Relaxed structures: Ru6CoCuAl8

In Ru6CoCuAl8, one Co atom in 4 was replaced by Fe or Au. All runs used one cell of 64 atoms, in which the atoms and the lattice relaxed.

Ru6CoCuAl8 (P4/mmm), relaxed in PBEsol:
{"group": "P4/mmm", "cell": {"a": 4.17, "c": 11.895}, "sites": [["Al", "4i", 0, 0.5, 0.1302], ["Al", "4i", 0, 0.5, 0.3786], ["Co", "1b", 0, 0, 0.5], ["Cu", "1a", 0, 0, 0], ["Ru", "1c", 0.5, 0.5, 0], ["Ru", "1d", 0.5, 0.5, 0.5], ["Ru", "2g", 0, 0, 0.2524], ["Ru", "2h", 0.5, 0.5, 0.2509]]}

Ru6CoCuAl8 (P4/mmm), relaxed in HSE06:
{"group": "P4/mmm", "cell": {"a": 4.184, "c": 11.824}, "sites": [["Al", "4i", 0, 0.5, 0.134], ["Al", "4i", 0, 0.5, 0.377], ["Co", "1b", 0, 0, 0.5], ["Cu", "1a", 0, 0, 0], ["Ru", "1c", 0.5, 0.5, 0], ["Ru", "1d", 0.5, 0.5, 0.5], ["Ru", "2g", 0, 0, 0.2535], ["Ru", "2h", 0.5, 0.5, 0.2515]]}

Fe substituting for Co in Ru6CoCuAl8 (P4/mmm), 1 in 4, spin-polarized, relaxed in PBEsol:
{"group": "I4/mmm", "cell": {"a": 8.349, "c": 23.794}, "sites": [["Al", "16n", 0, 0.2482, 0.1848], ["Al", "16n", 0, 0.2495, 0.315], ["Al", "16n", 0, 0.2501, 0.4391], ["Al", "16n", 0, 0.257, 0.0617], ["Co", "2b", 0, 0, 0.5], ["Co", "4c", 0, 0.5, 0], ["Cu", "4d", 0, 0.5, 0.25], ["Cu", "4e", 0, 0, 0.2504], ["Fe", "2a", 0, 0, 0], ["Ru", "4e", 0, 0, 0.1203], ["Ru", "4e", 0, 0, 0.3763], ["Ru", "8f", 0.25, 0.25, 0.25], ["Ru", "8g", 0, 0.5, 0.1251], ["Ru", "8h", 0.2479, 0.2479, 0], ["Ru", "16m", 0.2499, 0.2499, 0.1247]]}

Fe substituting for Co in Ru6CoCuAl8 (P4/mmm), 1 in 4, spin-polarized, relaxed in r2SCAN (doubtful):
{"group": "I4/mmm", "cell": {"a": 8.377, "c": 23.867}, "sites": [["Al", "16n", 0, 0.2468, 0.1844], ["Al", "16n", 0, 0.2489, 0.3152], ["Al", "16n", 0, 0.2507, 0.4389], ["Al", "16n", 0, 0.2615, 0.0634], ["Co", "2b", 0, 0, 0.5], ["Co", "4c", 0, 0.5, 0], ["Cu", "4d", 0, 0.5, 0.25], ["Cu", "4e", 0, 0, 0.2501], ["Fe", "2a", 0, 0, 0], ["Ru", "4e", 0, 0, 0.1191], ["Ru", "4e", 0, 0, 0.3765], ["Ru", "8f", 0.25, 0.25, 0.25], ["Ru", "8g", 0, 0.5, 0.1263], ["Ru", "8h", 0.2449, 0.2449, 0], ["Ru", "16m", 0.2496, 0.2496, 0.3752]]}

Au substituting for Co in Ru6CoCuAl8 (P4/mmm), 1 in 4, relaxed in PBEsol:
{"group": "I4/mmm", "cell": {"a": 8.359, "c": 23.877}, "sites": [["Al", "16n", 0, 0.2475, 0.1852], ["Al", "16n", 0, 0.2485, 0.3147], ["Al", "16n", 0, 0.2501, 0.439], ["Al", "16n", 0, 0.2618, 0.0636], ["Au", "2a", 0, 0, 0], ["Co", "2b", 0, 0, 0.5], ["Co", "4c", 0, 0.5, 0], ["Cu", "4d", 0, 0.5, 0.25], ["Cu", "4e", 0, 0, 0.25], ["Ru", "4e", 0, 0, 0.1229], ["Ru", "4e", 0, 0, 0.3765], ["Ru", "8f", 0.25, 0.25, 0.25], ["Ru", "8g", 0, 0.5, 0.1265], ["Ru", "8h", 0.2485, 0.2485, 0], ["Ru", "16m", 0.2495, 0.2495, 0.375]]}

Au substituting for Co in Ru6CoCuAl8 (P4/mmm), 1 in 4, relaxed in r2SCAN:
{"group": "I4/mmm", "cell": {"a": 8.383, "c": 23.882}, "sites": [["Al", "16n", 0, 0.2474, 0.1848], ["Al", "16n", 0, 0.2486, 0.3151], ["Al", "16n", 0, 0.2503, 0.4388], ["Al", "16n", 0, 0.2618, 0.0638], ["Au", "2a", 0, 0, 0], ["Co", "2b", 0, 0, 0.5], ["Co", "4c", 0, 0.5, 0], ["Cu", "4d", 0, 0.5, 0.25], ["Cu", "4e", 0, 0, 0.2498], ["Ru", "4e", 0, 0, 0.123], ["Ru", "4e", 0, 0, 0.3766], ["Ru", "8f", 0.25, 0.25, 0.25], ["Ru", "8g", 0, 0.5, 0.1264], ["Ru", "8h", 0.2489, 0.2489, 0], ["Ru", "16m", 0.2495, 0.2495, 0.375]]}

Au substituting for Co in Ru6CoCuAl8 (P4/mmm), 1 in 4, relaxed in HSE06:
{"group": "I4/mmm", "cell": {"a": 8.391, "c": 23.712}, "sites": [["Al", "16n", 0, 0.2474, 0.1835], ["Al", "16n", 0, 0.249, 0.3166], ["Al", "16n", 0, 0.2504, 0.438], ["Al", "16n", 0, 0.2617, 0.0644], ["Au", "2a", 0, 0, 0], ["Co", "2b", 0, 0, 0.5], ["Co", "4c", 0, 0.5, 0], ["Cu", "4d", 0, 0.5, 0.25], ["Cu", "4e", 0, 0, 0.2496], ["Ru", "4e", 0, 0, 0.1226], ["Ru", "4e", 0, 0, 0.377], ["Ru", "8f", 0.25, 0.25, 0.25], ["Ru", "8g", 0, 0.5, 0.1257], ["Ru", "8h", 0.2497, 0.2497, 0], ["Ru", "16m", 0.2495, 0.2495, 0.3753]]}
